Hexagonal Mo2SSeTe2 from first principles

Mo2SSeTe2 was built from Mo2SSeTe2 (P3m1; itself made from MoS2 by substitution) by rearranging the S and Se atoms into a pattern of space group P-6m2.

Method
The geometry is from r2SCAN+rVV10 (VASP, 450 eV cutoff) under symmetry constraints. Values from LDA (GPAW) follow a separate relaxation.

Computing times, on virtual CPUs of a shared Intel Xeon server
Method | k-points | One run
r2SCAN+rVV10 (VASP) | 9×9×1 | not given
LDA (GPAW) | 9×9×1 | 2.5 min on 2 CPUs
r2SCAN (GPAW) | 9×9×1 | 4.4 min on 4 CPUs
PBE0 (VASP) | 5×5×1 | not given
One run is the wall time to compute the 12-atom cell from scratch, at fixed geometry with those k-points, plus any analysis of its bands, orbitals and charges, which differs between methods.

The formation energy's elemental references include the S8 molecule.

Structure
The crystal is hexagonal (P-6m2). Its primitive cell in POSCAR format:
Mo2SSeTe2
1.0
-1.692 2.9306 0
-1.692 -2.9306 0
0 0 27.0106
S Se Mo Te
2 2 4 4
Direct
0 0 0.1851
0 0 0.5656
0 0 0.6814
0 0 0.0693
0 0 0.3753
0 0 0.8753
0.6667 0.3333 0.1303
0.6667 0.3333 0.6204
0.6667 0.3333 0.3064
0.6667 0.3333 0.8064
0.6667 0.3333 0.4442
0.6667 0.3333 0.9442

Properties
Method | Formation energy (eV/atom) | Volume per atom (Å³)
r2SCAN+rVV10 | −0.544 | 22.32
LDA | −0.568 | 20.73

It has no band gap in r2SCAN+rVV10.